Crystal record: KSrSCl (R3m)

The starting structure is a calculated one from the Alexandria database (agm005199904).

Method
We optimised the atoms and lattice with plane-wave r2SCAN in VASP, keeping the symmetry. We then ran the hybrid HSE06 (VASP) on the result.

Computing times, on virtual CPUs of a shared AMD EPYC server
Method | k-points | One run
r2SCAN (VASP) | 7×7×7 | not given
MS2 (GPAW) | 7×7×7 | 7 min on 2 CPUs
TASK (GPAW) | 7×7×7 | 3.8 min on 2 CPUs
RS-DDH (VASP) | 4×4×4 | not given
HSE06 (VASP) | 4×4×4 | not given
RPA@r2SCAN (VASP) | n/a | not given
One run is the wall time to compute the 4-atom cell from scratch, at fixed geometry with those k-points, plus any analysis of its bands, orbitals and charges, which differs between methods. One run of RS-DDH (VASP) leaves out the run for its permittivity. Semilocal runs correct the energies, forces and stresses of HSE06 (VASP) for a coarse k-mesh, and a single run's time leaves them out. The RPA's time for a cell covers about twenty starts of its program, on the primitive cell and several k-meshes, which count as one run.

The formation energy's elemental references include the S8 molecule. For the thermal conductivity, force constants were fitted to randomly displaced supercells, with k-meshes of their own, for the phonons' Boltzmann equation with three-phonon, four-phonon and isotope scattering. The crystal is perfect, ordered and at its 0 K volume, and conduction and scattering by electrons are left out. With r2SCAN or PBEsol, half of about 90 measured crystals came within a fifth and nine in ten within a factor of 2, not counting the softest and most anharmonic, for which no value is given. Heat that tunnels between modes is added, by Wigner's formula. Where no program gave Born charges under r2SCAN, PBEsol's were used, which in eleven tests changed a value by up to 4%. A learned potential lacks long-range dipole forces, and is typically 10 to 25% from DFT. The HSE06 k-mesh is coarse, which can put its gap about 0.05 eV off.

Structure
The crystal is trigonal (R3m). Its primitive cell in POSCAR format:
KSrSCl
1.0
-2.1846 3.7838 0
2.1846 3.7838 0
-2.1846 -1.2613 -7.2621
S Cl K Sr
1 1 1 1
Direct
0.2461 0.5078 0.2616
0.7634 0.4733 0.7099
0.0008 0.9984 0.9976
0.5145 0.971 0.4564

Stability
At 0 K, r2SCAN finds no imaginary vibration at the zone centre. The RPA's numerical error is about 5 meV per atom in a crystal with a clear gap and 15 in one without, or at times three times that, so it doesn't resolve smaller differences. In RPA@r2SCAN (VASP), at the r2SCAN geometry, this crystal's formation energy from the elements is −2.287 eV/atom.

Properties
Band gap (eV): r2SCAN gives 3.77, HSE06 gives 4.28
Formation energy (eV/atom): r2SCAN gives −2.240
Volume per atom (Å³): r2SCAN gives 30.01
Mean lattice thermal conductivity at 300 K (W/(m K)): r2SCAN gives 2.84

In r2SCAN the gap is direct; the valence edge is mainly S p; the conduction edge is mainly Cl s, S s and Sr s. The machine-learned potential PET-OMat-S disagrees on the mean lattice thermal conductivity at 300 K, giving 2.04 W/(m K). Local-orbital LDA in the program SIESTA disagrees on the volume per atom, giving 27.67 Å³.